Relaxed structures: PbHfO3

In PbHfO3, every Hf atom was replaced by Ti or Sn. Each began in the structure of PbHfO3, and the atoms and the lattice relaxed within its symmetry.

PbTiO3 (Pm-3m), unstable to distortion according to a learned potential, relaxed in LDA (SIESTA):
{"group": "Pm-3m", "cell": {"a": 3.895}, "sites": [["O", "3d", 0, 0, 0.5], ["Pb", "1b", 0.5, 0.5, 0.5], ["Ti", "1a", 0, 0, 0]]}

PbTiO3 (Pm-3m), held on the lattice of PbHfO3, relaxed in PBE (VASP):
{"group": "Pm-3m", "cell": {"a": 4.153}, "sites": [["O", "3d", 0, 0, 0.5], ["Pb", "1b", 0.5, 0.5, 0.5], ["Ti", "1a", 0, 0, 0]]}

PbTiO3 (Pm-3m), held on the lattice of PbHfO3, relaxed in LDA (SIESTA):
{"group": "Pm-3m", "cell": {"a": 4.078}, "sites": [["O", "3d", 0, 0, 0.5], ["Pb", "1b", 0.5, 0.5, 0.5], ["Ti", "1a", 0, 0, 0]]}
